Relaxed structures: Ge3Si2

In Ge3Si2, one Si atom in 20 (site 2 of 4) was replaced by Al, P or Sn. All runs used one cell of 50 atoms, in which the atoms and the lattice relaxed.

Ge3Si2 (Imm2), relaxed in PBEsol:
{"group": "Imm2", "cell": {"a": 3.936, "b": 3.938, "c": 27.834}, "sites": [["Ge", "2a", 0, 0, 0.1982], ["Ge", "2a", 0, 0, 0.4007], ["Ge", "2a", 0, 0, 0.5993], ["Ge", "2b", 0, 0.5, 0.349], ["Ge", "2b", 0, 0.5, 0.7502], ["Ge", "2b", 0, 0.5, 0.9525], ["Si", "2a", 0, 0, 0.0021], ["Si", "2a", 0, 0, 0.7996], ["Si", "2b", 0, 0.5, 0.1489], ["Si", "2b", 0, 0.5, 0.5495]]}

Ge3Si2 (Imm2), relaxed in PBE0-1/3:
{"group": "Imm2", "cell": {"a": 3.929, "b": 3.931, "c": 27.787}, "sites": [["Ge", "2a", 0, 0, 0.1983], ["Ge", "2a", 0, 0, 0.4007], ["Ge", "2a", 0, 0, 0.5993], ["Ge", "2b", 0, 0.5, 0.3491], ["Ge", "2b", 0, 0.5, 0.7502], ["Ge", "2b", 0, 0.5, 0.9523], ["Si", "2a", 0, 0, 0.0019], ["Si", "2a", 0, 0, 0.7996], ["Si", "2b", 0, 0.5, 0.149], ["Si", "2b", 0, 0.5, 0.5495]]}

Ge3Si2 (Imm2), relaxed in HSE06:
{"group": "Imm2", "cell": {"a": 3.943, "b": 3.945, "c": 27.892}, "sites": [["Ge", "2a", 0, 0, 0.1982], ["Ge", "2a", 0, 0, 0.4007], ["Ge", "2a", 0, 0, 0.5993], ["Ge", "2b", 0, 0.5, 0.349], ["Ge", "2b", 0, 0.5, 0.7502], ["Ge", "2b", 0, 0.5, 0.9524], ["Si", "2a", 0, 0, 0.002], ["Si", "2a", 0, 0, 0.7996], ["Si", "2b", 0, 0.5, 0.1489], ["Si", "2b", 0, 0.5, 0.5495]]}

Al substituting for Si (site 2 of 4) in Ge3Si2 (Imm2), 1 in 20, relaxed in r2SCAN:
50
Lattice="-3.95 -7.8909 0 7.8985 -3.9447 0 -1.9742 5.9178 13.9427" pbc="T T T"
Si 0 -3.945 0.049
Si 0.004 -7.888 0.061
Si 3.958 -7.894 0.057
Si 3.94 -3.941 0.057
Si -0.005 -0.002 0.061
Si 3.947 -9.863 1.384
Si -0.001 -5.916 1.381
Si 3.949 -5.918 1.383
Si 0 -1.975 1.381
Si 3.951 -1.973 1.384
Ge 1.974 -9.863 2.776
Ge -1.978 -5.913 2.767
Ge 1.97 -5.926 2.769
Ge 5.928 -5.909 2.769
Ge 1.977 -1.977 2.767
Si 1.969 -3.955 4.147
Si -1.969 -3.936 4.147
Si 1.975 0 4.136
Si 1.976 -7.893 4.164
Si 5.922 -3.942 4.164
Ge -0.016 -7.895 5.52
Ge -3.932 -3.949 5.525
Ge 0 -3.945 5.534
Ge 3.931 -3.941 5.525
Ge 0.016 0.005 5.52
Ge 0.026 -5.924 6.983
Ge 3.949 -5.918 6.981
Ge -0.027 -1.966 6.983
Ge 3.913 -1.971 6.959
Ge 0.037 1.971 6.959
Si -1.957 -5.931 8.331
Si 1.956 -1.96 8.331
Si 1.987 -5.899 8.373
Si -1.988 -1.991 8.373
Al 5.924 -1.972 8.353
Ge -1.981 -3.972 9.728
Ge 1.981 -3.919 9.728
Ge 1.975 0 9.728
Ge -1.976 -0.038 9.752
Ge 5.926 0.038 9.752
Ge -3.955 -3.928 11.181
Ge 0 -3.945 11.168
Ge -3.944 -0.018 11.181
Ge -0.004 -0.02 11.175
Ge 3.953 0.02 11.175
Ge -3.95 -1.973 12.637
Ge 0.01 -1.979 12.624
Ge 3.952 -1.97 12.604
Ge -0.002 1.97 12.604
Ge 3.939 1.979 12.624

Al substituting for Si (site 2 of 4) in Ge3Si2 (Imm2), 1 in 20, relaxed in PBEsol:
50
Lattice="-3.9473 -7.884 0 7.8933 -3.9414 0 -1.973 5.9127 13.9293" pbc="T T T"
Si 0.005 -7.881 0.064
Si 3.956 -7.887 0.06
Si 0 -3.942 0.051
Si 3.937 -3.938 0.06
Si -0.006 -0.003 0.064
Si 3.944 -9.854 1.383
Si -0.001 -5.911 1.379
Si 3.946 -5.913 1.381
Si 0 -1.973 1.379
Si 3.949 -1.971 1.383
Ge 1.973 -9.855 2.772
Ge -1.977 -5.908 2.762
Ge 1.968 -5.922 2.765
Ge 5.925 -5.904 2.765
Ge 1.977 -1.976 2.762
Si 1.967 -3.952 4.14
Si -1.967 -3.932 4.14
Si 1.973 0 4.128
Si 1.975 -7.886 4.159
Si 5.918 -3.939 4.159
Ge -0.017 -7.888 5.512
Ge -3.929 -3.946 5.517
Ge 0 -3.942 5.527
Ge 3.928 -3.938 5.517
Ge 0.016 0.004 5.512
Ge 0.029 -5.92 6.976
Ge 3.946 -5.913 6.973
Ge -0.03 -1.964 6.976
Ge 3.909 -1.969 6.952
Ge 0.037 1.969 6.952
Si -1.953 -5.927 8.321
Si 1.953 -1.957 8.321
Al 5.92 -1.971 8.344
Si 1.987 -5.892 8.365
Si -1.988 -1.991 8.365
Ge -1.98 -3.971 9.718
Ge 1.98 -3.912 9.718
Ge -1.975 -0.038 9.742
Ge 1.973 0 9.719
Ge 5.922 0.039 9.742
Ge -3.952 -3.924 11.172
Ge 0 -3.942 11.158
Ge -3.942 -0.018 11.172
Ge -0.004 -0.02 11.166
Ge 3.951 0.021 11.166
Ge -3.947 -1.971 12.63
Ge 0.011 -1.978 12.617
Ge 3.949 -1.968 12.594
Ge -0.003 1.969 12.594
Ge 3.936 1.978 12.617

Al substituting for Si (site 2 of 4) in Ge3Si2 (Imm2), 1 in 20, relaxed in HSE06:
50
Lattice="-3.9533 -7.8864 0 7.9078 -3.9438 0 -1.9773 5.9151 13.9856" pbc="T T T"
Si 0.006 -7.885 0.066
Si 3.963 -7.891 0.061
Si 0 -3.943 0.052
Si 3.945 -3.94 0.061
Si -0.005 -0.002 0.066
Si 3.953 -9.858 1.39
Si 0 -5.913 1.385
Si 3.954 -5.915 1.388
Si 0 -1.973 1.385
Si 3.955 -1.973 1.39
Ge 1.978 -9.858 2.781
Ge -1.979 -5.91 2.77
Ge 1.973 -5.923 2.774
Ge 5.935 -5.907 2.774
Ge 1.98 -1.977 2.77
Si 1.977 0 4.143
Si 1.979 -7.889 4.174
Si 1.971 -3.954 4.156
Si -1.971 -3.933 4.156
Si 5.93 -3.941 4.174
Ge -0.016 -7.892 5.53
Ge -3.935 -3.947 5.534
Ge 0 -3.943 5.545
Ge 3.935 -3.94 5.534
Ge 0.017 0.005 5.53
Ge 0.027 -5.922 7.003
Ge 3.954 -5.915 7.001
Ge -0.027 -1.965 7.003
Ge 3.917 -1.971 6.98
Ge 0.036 1.97 6.98
Si -1.957 -5.927 8.353
Si 1.99 -5.899 8.394
Si -1.99 -1.987 8.394
Si 1.958 -1.96 8.353
Al 5.931 -1.972 8.374
Ge -1.983 -3.968 9.76
Ge 1.983 -3.919 9.76
Ge -1.978 -0.036 9.789
Ge 1.977 0 9.761
Ge 5.932 0.036 9.789
Ge -3.958 -3.924 11.218
Ge 0 -3.943 11.203
Ge -3.949 -0.018 11.218
Ge -0.003 -0.02 11.212
Ge 3.957 0.02 11.212
Ge -3.954 -1.971 12.685
Ge 0.011 -1.979 12.671
Ge 3.955 -1.97 12.65
Ge -0.002 1.97 12.65
Ge 3.943 1.978 12.671

P substituting for Si (site 2 of 4) in Ge3Si2 (Imm2), 1 in 20, relaxed in r2SCAN:
50
Lattice="-3.9283 -7.8673 0 7.875 -3.9429 0 -1.9734 5.9051 13.9194" pbc="T T T"
Si 0.005 -7.872 0.056
Si 3.937 -7.872 0.06
Si 0.004 -3.935 0.064
Si 3.946 -3.942 0.06
Si 0.003 0.001 0.056
Si 3.945 -9.843 1.375
Si 0.005 -5.904 1.378
Si 3.941 -5.907 1.376
Si 0.003 -1.967 1.378
Si 3.937 -1.971 1.375
Ge 1.977 -9.841 2.761
Ge -1.961 -5.904 2.768
Ge 1.977 -5.898 2.765
Ge 5.906 -5.916 2.765
Ge 1.969 -1.967 2.768
Si 1.974 -7.87 4.134
Si -1.967 -3.941 4.15
Si 1.974 -3.93 4.15
Si 5.909 -3.944 4.134
Si 1.968 -0.002 4.156
Ge 0.019 -7.857 5.515
Ge 3.928 -7.866 5.513
Ge 0.004 -3.935 5.509
Ge 3.954 -3.948 5.513
Ge -0.012 -0.014 5.515
Ge -0.014 -5.896 6.959
Ge 3.941 -5.907 6.963
Ge 0.021 -1.975 6.959
Ge 3.931 -1.969 6.956
Ge 0.005 1.966 6.956
Si 1.965 -5.913 8.32
Si -1.958 -1.958 8.32
P 5.905 -1.973 8.343
Si -1.969 -5.893 8.361
Si 1.976 -1.978 8.361
Ge 1.965 -3.957 9.719
Ge -1.958 -3.914 9.719
Ge -1.966 -0.004 9.724
Ge 1.968 -0.002 9.716
Ge 5.902 0 9.724
Ge 0.004 -3.935 11.162
Ge 3.927 -3.925 11.154
Ge 0.011 0.015 11.161
Ge 3.925 -0.019 11.161
Ge 0.008 3.922 11.154
Ge -3.934 -1.964 12.586
Ge -0.005 -1.966 12.596
Ge 3.935 -1.974 12.611
Ge 0 1.97 12.611
Ge 3.941 1.962 12.596

P substituting for Si (site 2 of 4) in Ge3Si2 (Imm2), 1 in 20, relaxed in PBEsol:
50
Lattice="-3.9248 -7.861 0 7.8685 -3.9399 0 -1.9718 5.9005 13.9051" pbc="T T T"
Si 0.004 -7.866 0.06
Si 3.932 -7.866 0.064
Si 0.004 -3.932 0.069
Si 3.944 -3.939 0.064
Si 0.003 0.002 0.06
Si 3.942 -9.835 1.373
Si 0.005 -5.9 1.376
Si 3.938 -5.902 1.374
Si 0.002 -1.965 1.376
Si 3.934 -1.97 1.373
Ge 1.976 -9.833 2.756
Ge -1.959 -5.9 2.764
Ge 1.975 -5.892 2.76
Ge 5.901 -5.913 2.76
Ge 1.967 -1.964 2.764
Si 1.972 -7.863 4.126
Si -1.966 -3.939 4.144
Si 1.973 -3.926 4.144
Si 5.904 -3.941 4.126
Si 1.966 -0.002 4.151
Ge 0.02 -7.851 5.507
Ge 3.924 -7.86 5.505
Ge 0.004 -3.932 5.5
Ge 3.952 -3.945 5.505
Ge -0.013 -0.014 5.507
Ge 3.931 -1.968 6.949
Ge 0.002 1.964 6.949
Ge -0.016 -5.89 6.951
Ge 3.938 -5.902 6.955
Ge 0.024 -1.975 6.951
Si 1.962 -5.91 8.31
Si -1.955 -1.954 8.31
P 5.9 -1.972 8.334
Si -1.969 -5.886 8.353
Si 1.977 -1.978 8.353
Ge 1.962 -3.957 9.709
Ge -1.955 -3.908 9.709
Ge -1.964 -0.001 9.712
Ge 1.966 -0.002 9.706
Ge 5.896 -0.003 9.712
Ge 3.924 -3.921 11.144
Ge 0.008 3.917 11.144
Ge 0.004 -3.932 11.154
Ge 0.011 0.016 11.151
Ge 3.921 -0.02 11.151
Ge -3.93 -1.962 12.575
Ge -0.006 -1.963 12.586
Ge 3.932 -1.972 12.604
Ge 0.001 1.969 12.604
Ge 3.938 1.96 12.586

P substituting for Si (site 2 of 4) in Ge3Si2 (Imm2), 1 in 20, relaxed in HSE06:
50
Lattice="-3.9374 -7.8802 0 7.8831 -3.9442 0 -1.9728 5.9122 13.9252" pbc="T T T"
Si 0 -7.883 0.056
Si 3.937 -7.881 0.06
Si 0.002 -3.941 0.065
Si 3.949 -3.945 0.06
Si 0.003 0.001 0.056
Si 3.946 -9.854 1.374
Si 0.002 -5.913 1.377
Si 3.943 -5.913 1.375
Si 0.001 -1.969 1.377
Si 3.941 -1.972 1.374
Ge 1.974 -9.853 2.76
Ge -1.967 -5.915 2.768
Ge 1.976 -5.905 2.764
Ge 5.91 -5.921 2.764
Ge 1.97 -1.967 2.768
Si 1.972 -7.88 4.134
Si 5.914 -3.946 4.134
Si -1.972 -3.948 4.15
Si 1.975 -3.934 4.15
Si 1.97 -0.001 4.159
Ge 0.016 -7.869 5.519
Ge 3.929 -7.874 5.516
Ge 3.958 -3.952 5.516
Ge 0.002 -3.941 5.512
Ge -0.013 -0.013 5.519
Ge -0.018 -5.904 6.963
Ge 3.943 -5.913 6.966
Ge 0.021 -1.978 6.963
Ge 3.939 -1.971 6.961
Ge 0.002 1.97 6.961
Si 1.964 -5.92 8.324
Si -1.961 -1.962 8.324
P 5.912 -1.973 8.348
Si 1.979 -1.98 8.366
Si 1.962 1.978 8.366
Ge 1.965 -3.961 9.723
Ge -1.962 -3.921 9.723
Ge -1.969 -0.004 9.725
Ge 1.97 -0.001 9.72
Ge 5.909 0.002 9.725
Ge 0.002 -3.941 11.168
Ge 3.93 -3.929 11.159
Ge 0.01 0.016 11.165
Ge 3.93 -0.017 11.165
Ge 0.01 3.927 11.159
Ge -3.94 -1.969 12.593
Ge -0.006 -1.968 12.602
Ge 3.94 -1.974 12.618
Ge 0.001 1.972 12.618
Ge 3.947 1.966 12.602

Sn substituting for Si (site 2 of 4) in Ge3Si2 (Imm2), 1 in 20, relaxed in r2SCAN:
50
Lattice="-3.9568 -7.91 0 7.9136 -3.955 0 -1.9784 5.9325 13.9846" pbc="T T T"
Si 0.008 -7.905 0.068
Si 3.966 -7.916 0.064
Si 0 -3.955 0.056
Si 3.948 -3.949 0.064
Si -0.008 -0.005 0.068
Si 3.956 -9.888 1.387
Si -0.001 -5.931 1.384
Si 3.957 -5.932 1.386
Si 0.001 -1.979 1.384
Si 3.957 -1.977 1.387
Ge 1.978 -9.887 2.777
Ge -1.983 -5.925 2.768
Ge 1.972 -5.941 2.77
Ge 5.941 -5.924 2.77
Ge 1.983 -1.985 2.768
Si 1.966 -3.97 4.146
Si -1.966 -3.94 4.146
Si 1.978 0 4.126
Si 1.98 -7.914 4.162
Si 5.934 -3.951 4.162
Ge -0.019 -7.89 5.511
Ge 3.979 -7.889 5.515
Ge 0 -3.955 5.544
Ge 3.935 -3.976 5.515
Ge 0.019 -0.02 5.511
Ge 3.819 -1.976 6.898
Ge 0.138 1.976 6.898
Ge 0.029 -5.934 6.999
Ge 3.957 -5.932 7.002
Ge -0.029 -1.976 6.999
Si -1.937 -5.946 8.371
Si 1.992 -5.89 8.386
Si -1.992 -2.02 8.386
Si 1.937 -1.964 8.371
Sn 5.935 -1.977 8.381
Ge -1.98 -3.985 9.761
Ge 1.98 -3.925 9.761
Ge 1.978 0 9.757
Ge -1.98 -0.14 9.863
Ge 5.937 0.14 9.863
Ge 0 -3.955 11.209
Ge -3.936 -3.935 11.242
Ge -3.977 -0.02 11.242
Ge 0.021 -0.024 11.238
Ge 3.935 0.024 11.238
Ge -3.957 -1.977 12.695
Ge 0.015 -1.991 12.674
Ge 3.961 -1.976 12.654
Ge -0.004 1.976 12.654
Ge 3.942 1.991 12.674

Sn substituting for Si (site 2 of 4) in Ge3Si2 (Imm2), 1 in 20, relaxed in PBEsol:
50
Lattice="-3.9537 -7.9032 0 7.9074 -3.9516 0 -1.9768 5.9274 13.9717" pbc="T T T"
Si 0.008 -7.898 0.071
Si 3.964 -7.909 0.067
Si 0 -3.952 0.059
Si 3.944 -3.945 0.067
Si -0.008 -0.005 0.071
Si 3.953 -9.88 1.385
Si -0.001 -5.926 1.383
Si 3.954 -5.927 1.384
Si 0.001 -1.977 1.383
Si 3.954 -1.975 1.385
Ge 1.977 -9.879 2.773
Ge -1.982 -5.919 2.763
Ge 1.971 -5.936 2.765
Ge 5.937 -5.918 2.765
Ge 1.982 -1.984 2.763
Si 1.964 -3.967 4.14
Si -1.964 -3.937 4.14
Si 1.977 0 4.119
Si 1.978 -7.907 4.156
Si 5.929 -3.948 4.156
Ge -0.019 -7.881 5.503
Ge 3.975 -7.88 5.507
Ge 0 -3.952 5.537
Ge 3.932 -3.975 5.507
Ge 0.019 -0.022 5.503
Ge 3.815 -1.974 6.889
Ge 0.139 1.974 6.889
Ge 0.03 -5.929 6.992
Ge 3.954 -5.927 6.995
Ge -0.03 -1.974 6.992
Si -1.935 -5.941 8.363
Si 1.99 -5.884 8.377
Si -1.99 -2.019 8.377
Si 1.935 -1.962 8.363
Sn 5.931 -1.976 8.373
Ge 1.977 0 9.748
Ge -1.978 -3.982 9.751
Ge 1.978 -3.921 9.751
Ge -1.979 -0.142 9.855
Ge 5.932 0.142 9.855
Ge 0 -3.952 11.2
Ge -3.932 -3.931 11.234
Ge -3.976 -0.021 11.234
Ge 0.023 -0.024 11.23
Ge 3.931 0.024 11.23
Ge 3.958 -1.974 12.647
Ge -0.004 1.974 12.647
Ge -3.954 -1.976 12.689
Ge 0.015 -1.99 12.667
Ge 3.939 1.99 12.667

Sn substituting for Si (site 2 of 4) in Ge3Si2 (Imm2), 1 in 20, relaxed in PBE0-1/3:
50
Lattice="-3.9462 -7.8889 0 7.8923 -3.9444 0 -1.9731 5.9167 13.9468" pbc="T T T"
Si 0.008 -7.884 0.067
Si 3.955 -7.895 0.063
Si 0 -3.944 0.056
Si 3.937 -3.939 0.063
Si -0.008 -0.004 0.067
Si 3.946 -9.861 1.384
Si -0.001 -5.916 1.38
Si 3.946 -5.917 1.382
Si 0.001 -1.973 1.38
Si 3.947 -1.972 1.384
Ge 1.973 -9.861 2.769
Ge -1.978 -5.909 2.759
Ge 1.967 -5.925 2.761
Ge 5.925 -5.908 2.761
Ge 1.978 -1.98 2.759
Si 1.961 -3.959 4.134
Si -1.961 -3.93 4.134
Si 1.973 0 4.115
Si 1.974 -7.892 4.15
Si 5.918 -3.941 4.15
Ge -0.018 -7.869 5.498
Ge 3.968 -7.868 5.501
Ge 3.924 -3.966 5.501
Ge 0 -3.944 5.53
Ge 0.018 -0.02 5.498
Ge 3.812 -1.971 6.881
Ge 0.134 1.971 6.881
Ge 0.028 -5.918 6.979
Ge 3.946 -5.917 6.981
Ge -0.028 -1.97 6.979
Si -1.932 -5.93 8.35
Si 1.932 -1.959 8.35
Si 1.986 -5.876 8.363
Si -1.986 -2.013 8.363
Sn 5.919 -1.972 8.358
Ge -1.975 -3.973 9.736
Ge 1.975 -3.916 9.736
Ge 1.973 0 9.733
Ge -1.975 -0.136 9.835
Ge 5.921 0.136 9.835
Ge -3.926 -3.925 11.211
Ge 0 -3.944 11.179
Ge -3.966 -0.02 11.211
Ge 0.021 -0.023 11.208
Ge 3.925 0.023 11.208
Ge 0.014 -1.985 12.639
Ge 3.95 -1.971 12.62
Ge -0.004 1.971 12.62
Ge 3.932 1.985 12.639
Ge -3.946 -1.972 12.659

Sn substituting for Si (site 2 of 4) in Ge3Si2 (Imm2), 1 in 20, relaxed in HSE06:
50
Lattice="-3.961 -7.918 0 7.922 -3.9591 0 -1.9805 5.9385 14.0003" pbc="T T T"
Si 0.008 -7.913 0.07
Si 3.97 -7.924 0.066
Si 0 -3.959 0.059
Si 3.952 -3.953 0.066
Si -0.008 -0.005 0.07
Si 3.961 -9.898 1.388
Si -0.001 -5.938 1.385
Si 3.961 -5.939 1.386
Si 0.001 -1.981 1.385
Si 3.961 -1.979 1.388
Ge 1.981 -9.898 2.778
Ge -1.985 -5.931 2.769
Ge 1.974 -5.947 2.771
Ge 5.948 -5.93 2.771
Ge 1.985 -1.987 2.769
Si 1.968 -3.973 4.149
Si -1.968 -3.945 4.149
Si 1.98 0 4.129
Si 1.982 -7.922 4.165
Si 5.94 -3.956 4.165
Ge -0.018 -7.898 5.516
Ge 3.983 -7.897 5.52
Ge 0 -3.959 5.549
Ge 3.939 -3.981 5.52
Ge 0.018 -0.02 5.516
Ge 3.825 -1.978 6.906
Ge 0.136 1.978 6.906
Ge 0.029 -5.94 7.006
Ge 3.961 -5.939 7.009
Ge -0.029 -1.978 7.006
Si -1.939 -5.952 8.381
Si 1.993 -5.897 8.395
Si -1.993 -2.021 8.395
Si 1.939 -1.966 8.381
Sn 5.941 -1.98 8.39
Ge -1.982 -3.988 9.772
Ge 1.982 -3.93 9.772
Ge 1.98 0 9.769
Ge -1.982 -0.138 9.873
Ge 5.943 0.138 9.873
Ge 0 -3.959 11.223
Ge -3.941 -3.939 11.256
Ge -3.981 -0.02 11.256
Ge 0.021 -0.024 11.252
Ge 3.939 0.024 11.252
Ge -3.961 -1.98 12.712
Ge 0.014 -1.993 12.691
Ge 3.965 -1.978 12.672
Ge -0.004 1.978 12.672
Ge 3.947 1.993 12.691
